Relaxed structures: SnGeSi3

One point defect at a time was put into SnGeSi3: Si vacancy (site 1 of 6); Si vacancy (site 5 of 6); Ge vacancy (site 1 of 2). The perfect cell has 30 atoms. Its lattice was held, and the atoms relaxed.

SnGeSi3 (R3m), relaxed in PBEsol:
{"group": "R3m", "cell": {"a": 4.029, "c": 49.5}, "sites": [["Ge", "3a", 0, 0, 0.2983], ["Ge", "3a", 0, 0, 0.5537], ["Si", "3a", 0, 0, 0.1002], ["Si", "3a", 0, 0, 0.347], ["Si", "3a", 0, 0, 0.5053], ["Si", "3a", 0, 0, 0.6945], ["Si", "3a", 0, 0, 0.9023], ["Si", "3a", 0, 0, 0.9497], ["Sn", "3a", 0, 0, 0.1522], ["Sn", "3a", 0, 0, 0.747]]}

A neutral Si vacancy (site 1 of 6) in SnGeSi3 (R3m), 30-atom cell, relaxed in PBEsol:
29
Lattice="6.044 3.4895 0 -6.044 3.4895 0 0 -2.3263 16.4999" pbc="T T T"
Si 0 2.291 0.481
Si -4.068 2.351 0.479
Si 4.068 2.351 0.479
Si -2.031 1.176 1.22
Si 2.031 1.176 1.22
Si 0 4.637 1.234
Sn -2.027 1.169 3.864
Sn 2.027 1.169 3.864
Sn 0 4.636 3.892
Si 0 0.009 4.905
Si -2.025 3.482 4.943
Si 2.025 3.482 4.943
Sn 0 -0.002 7.53
Sn -2.023 3.478 7.561
Sn 2.023 3.478 7.561
Si -4.067 2.304 8.646
Si 0 2.345 8.638
Si 4.067 2.304 8.646
Ge -4.18 2.239 11.072
Ge 4.18 2.239 11.072
Ge 0 2.486 11.059
Si -2.015 1.16 11.577
Si 2.015 1.16 11.577
Si 0 4.669 13.274
Si -2.015 1.171 13.904
Si 2.015 1.171 13.904
Ge 0 -0.076 14.525
Ge -1.939 3.54 14.522
Ge 1.939 3.54 14.522

A neutral Si vacancy (site 5 of 6) in SnGeSi3 (R3m), 30-atom cell, relaxed in PBEsol:
29
Lattice="6.044 3.4895 0 -6.044 3.4895 0 0 -2.3263 16.4999" pbc="T T T"
Si 0.001 2.339 0.669
Si 4.029 2.339 0.669
Si 2.015 1.125 1.192
Si -2.074 1.209 1.163
Si 0.06 4.699 1.163
Sn -2.048 1.188 3.788
Sn 2.015 1.161 3.806
Sn 0.034 4.678 3.788
Si -0.011 0.017 4.863
Si -2.004 3.506 4.863
Si 2.015 3.499 4.897
Sn -0.007 0.003 7.47
Sn -2.008 3.493 7.47
Sn 2.015 3.486 7.513
Si -4.029 2.343 8.526
Si -0.013 2.318 8.541
Si 4.042 2.318 8.541
Ge -4.029 2.337 10.958
Ge -0.016 2.309 10.968
Ge 4.046 2.309 10.968
Si -2.051 1.135 11.771
Si 2.015 1.192 11.764
Si 0.037 4.624 11.771
Si -2.074 1.113 14.149
Si 2.015 1.21 14.139
Si 0.06 4.602 14.149
Ge 0.001 -0.017 14.773
Ge -2.016 3.473 14.773
Ge 2.015 3.455 15.347

A neutral Ge vacancy (site 1 of 2) in SnGeSi3 (R3m), 30-atom cell, relaxed in PBEsol:
29
Lattice="6.044 3.4895 0 -6.044 3.4895 0 0 -2.3263 16.4999" pbc="T T T"
Si -4.031 2.329 0.729
Si 0.002 2.329 0.729
Si 2.125 1.226 1.15
Si -0.11 4.716 1.15
Si -2.015 1.05 1.158
Sn -2.015 1.127 3.812
Sn 2.068 1.189 3.807
Sn -0.054 4.679 3.807
Si 0.025 0.018 4.908
Si -2.015 3.469 4.946
Si 1.99 3.508 4.908
Sn 0.01 0.006 7.532
Sn 2.004 3.495 7.532
Sn -2.015 3.479 7.588
Si -4.047 2.316 8.639
Si 0.018 2.316 8.639
Si 4.029 2.349 8.612
Ge -4.052 2.311 11.079
Ge 0.023 2.311 11.079
Ge 4.029 2.35 11.062
Si 2.067 1.133 11.903
Si -2.015 1.215 11.902
Si -0.052 4.623 11.903
Si 2.142 1.086 14.296
Si -2.015 1.3 14.296
Si -0.128 4.576 14.296
Ge 0.002 -0.005 14.84
Ge 2.013 3.484 14.84
Si -2.015 3.478 15.717
